Y2Ga2ICl7 (P1)

This crystal was modelled from YGaI4 (C2/m) by replacing 87.5% of the I by Cl in an ordered pattern.

Structure relaxed by rVV10 in a DFT program. Also run on that structure: the hybrid HSE06. Relaxed separately: r2SCAN+rVV10.

Computing times, on virtual CPUs of a shared AMD EPYC server
Method | k-points | One run
rVV10 | 4×4×4 | 1.8 min on 1 CPU
r2SCAN+rVV10 | 4×4×4 | 40 s on 2 CPUs
HSE06 | 2×2×2 | 63 s on 1 CPU
One run is the wall time to compute the 12-atom cell from scratch, at fixed geometry with those k-points, plus any analysis of its bands, orbitals and charges, which differs between methods.

Spin-orbit coupling is left out of the properties listed below, though the crystal holds I. The formation energy's elemental references include the I2 molecule. The geometry comes from the rVV10 functional, which tends to make lattice constants too large, by up to about 3%.

The crystal is triclinic (P1). Its primitive cell in extended XYZ format, in Å:
12
Lattice="7.0801 2.1049 -0.6373 3.4355 -1.9632 6.2075 -0.0753 -8.1286 -0.0315" pbc="T T T"
Ga 4.986 -3.886 2.694
Ga 5.107 -0.059 2.737
Y -0.02 -8.131 0.064
Y 7.021 -1.951 -0.65
I 6.016 -6.033 4.723
Cl 5.703 -1.978 4.964
Cl 4.789 -6.051 0.731
Cl 4.721 -1.909 0.458
Cl 2.587 -8.085 4.626
Cl 2.566 -3.933 4.66
Cl 7.823 -3.949 1.008
Cl 7.906 0.007 1.008

At 0 K, rVV10 finds no imaginary vibration at the zone centre. Its rVV10 energy of mixing from YGaI4 and YGaCl4 in the C2/m structure is +10 meV/atom.

Band gap (eV): rVV10 gives 2.26, HSE06 gives 3.28, r2SCAN+rVV10 gives 2.81
Formation energy (eV/atom): rVV10 gives −1.890, r2SCAN+rVV10 gives −1.931
Volume per atom (Å³): rVV10 gives 31.24, r2SCAN+rVV10 gives 31.57
Bulk modulus (GPa): rVV10 gives 13, r2SCAN+rVV10 gives 9

In rVV10 the gap is direct in this ordered cell; the valence edge is mainly I p, Cl p and Ga s; the conduction edge is mainly Y d.